Relaxed structures: MnP

The outermost plane of P on both faces of a (100) film of MnP was replaced by B, As or Te. The film has 12 atoms in its cell. They relaxed, at the in-plane lattice that an earlier step gave it.

A (100) film of MnP, about 8 Å thick, spin-polarized, relaxed in PBEsol (GPAW):
12
Lattice="3.0736 0 0 0 5.7968 0 0 0 20.0518" pbc="T T F"
P 2.305 5.409 6.515
Mn 2.305 1.728 7.433
Mn 0.768 4.022 7.457
P 0.768 0.37 8.368
P 2.305 3.293 9.059
Mn 2.305 1.13 9.998
Mn 0.768 4.667 10.054
P 0.768 2.504 10.993
P 2.305 5.427 11.683
Mn 2.305 1.775 12.595
Mn 0.768 4.069 12.618
P 0.768 0.388 13.537

A (100) film of MnP, about 8 Å thick, with B for the outermost P, spin-polarized, relaxed in PBEsol (GPAW):
12
Lattice="3.0736 0 0 0 5.7968 0 0 0 19.9837" pbc="T T F"
B 2.305 5.382 7.099
Mn 2.305 1.695 7.403
Mn 0.768 4.011 7.413
P 0.768 0.322 8.259
P 2.305 3.292 9.019
Mn 2.305 1.125 9.947
Mn 0.768 4.672 10.036
P 0.768 2.505 10.965
P 2.305 5.474 11.724
Mn 2.305 1.786 12.571
Mn 0.768 4.102 12.581
B 0.768 0.414 12.885

A (100) film of MnP, about 8 Å thick, with As for the outermost P, spin-polarized, relaxed in PBEsol (GPAW):
12
Lattice="3.0736 0 0 0 5.7968 0 0 0 19.9837" pbc="T T F"
As 2.305 5.393 6.185
Mn 2.305 1.751 7.369
Mn 0.768 3.985 7.417
P 0.768 0.378 8.327
P 2.305 3.295 9.013
Mn 2.305 1.114 9.956
Mn 0.768 4.683 10.028
P 0.768 2.502 10.971
P 2.305 5.419 11.657
Mn 2.305 1.811 12.566
Mn 0.768 4.046 12.615
As 0.768 0.404 13.799

A (100) film of MnP, about 8 Å thick, with Te for the outermost P, spin-polarized, relaxed in PBEsol (GPAW):
12
Lattice="3.0736 0 0 0 5.7968 0 0 0 19.9837" pbc="T T F"
Te 2.305 5.421 5.595
Mn 2.305 1.685 7.338
Mn 0.768 4.098 7.354
P 0.768 0.426 8.409
P 2.305 3.291 8.934
Mn 2.305 1.145 9.985
Mn 0.768 4.652 9.999
P 0.768 2.505 11.05
P 2.305 5.371 11.575
Mn 2.305 1.699 12.63
Mn 0.768 4.112 12.646
Te 0.768 0.376 14.388
